Relaxed structures: Ti2Ni9Zn

One point defect at a time was put into Ti2Ni9Zn: Ti vacancy; Ni-on-Ti antisite; Ni-on-Zn antisite. The perfect cell has 48 atoms. Its lattice was held, and the atoms relaxed.

Ti2Ni9Zn (P4/mmm), spin-polarized, relaxed in PBEsol:
{"group": "P4/mmm", "cell": {"a": 3.556, "c": 10.563}, "sites": [["Ni", "1c", 0.5, 0.5, 0], ["Ni", "2e", 0, 0.5, 0.5], ["Ni", "2h", 0.5, 0.5, 0.3328], ["Ni", "4i", 0, 0.5, 0.1652], ["Ti", "2g", 0, 0, 0.3284], ["Zn", "1a", 0, 0, 0]]}

A neutral Ti vacancy in Ti2Ni9Zn (P4/mmm), 48-atom cell, spin-polarized, relaxed in PBEsol:
{"group": "I4mm", "cell": {"a": 7.113, "c": 21.126}, "sites": [["Ni", "8c", 0.245, 0.245, 0.1666], ["Ni", "8c", 0.2487, 0.2487, 0.0005], ["Ni", "8c", 0.2495, 0.2495, 0.3331], ["Ni", "8d", 0, 0.2439, 0.0846], ["Ni", "8d", 0, 0.2456, 0.2485], ["Ni", "8d", 0, 0.2499, 0.7493], ["Ni", "8d", 0, 0.2508, 0.5832], ["Ni", "8d", 0, 0.251, 0.4176], ["Ni", "8d", 0, 0.2512, 0.917], ["Ti", "2a", 0, 0, 0.3359], ["Ti", "2a", 0, 0, 0.6645], ["Ti", "2a", 0, 0, 0.8355], ["Ti", "4b", 0, 0.5, 0.1647], ["Ti", "4b", 0, 0.5, 0.3328], ["Zn", "2a", 0, 0, 0.5003], ["Zn", "2a", 0, 0, 0.9996], ["Zn", "4b", 0, 0.5, 0.0019]]}

A neutral Ni-on-Ti antisite in Ti2Ni9Zn (P4/mmm), 48-atom cell, spin-polarized, relaxed in PBEsol:
{"group": "I4mm", "cell": {"a": 7.113, "c": 21.126}, "sites": [["Ni", "2a", 0, 0, 0.1646], ["Ni", "8c", 0.2476, 0.2476, 0.1664], ["Ni", "8c", 0.2492, 0.2492, 0.0002], ["Ni", "8c", 0.2495, 0.2495, 0.3332], ["Ni", "8d", 0, 0.2455, 0.0838], ["Ni", "8d", 0, 0.2465, 0.249], ["Ni", "8d", 0, 0.2504, 0.4177], ["Ni", "8d", 0, 0.2505, 0.5829], ["Ni", "8d", 0, 0.2505, 0.7496], ["Ni", "8d", 0, 0.2506, 0.917], ["Ti", "2a", 0, 0, 0.3363], ["Ti", "2a", 0, 0, 0.6647], ["Ti", "2a", 0, 0, 0.8355], ["Ti", "4b", 0, 0.5, 0.1646], ["Ti", "4b", 0, 0.5, 0.3343], ["Zn", "2a", 0, 0, 0.5002], ["Zn", "2a", 0, 0, 0.9991], ["Zn", "4b", 0, 0.5, 0.0013]]}

A neutral Ni-on-Zn antisite in Ti2Ni9Zn (P4/mmm), 48-atom cell, spin-polarized, relaxed in PBEsol:
{"group": "I4/mmm", "cell": {"a": 7.113, "c": 21.126}, "sites": [["Ni", "2a", 0, 0, 0], ["Ni", "8h", 0.2456, 0.2456, 0], ["Ni", "16m", 0.25, 0.25, 0.1663], ["Ni", "16n", 0, 0.2476, 0.0821], ["Ni", "16n", 0, 0.2499, 0.2501], ["Ni", "16n", 0, 0.2505, 0.4176], ["Ti", "4e", 0, 0, 0.1646], ["Ti", "4e", 0, 0, 0.3358], ["Ti", "8g", 0, 0.5, 0.1642], ["Zn", "2b", 0, 0, 0.5], ["Zn", "4c", 0, 0.5, 0]]}
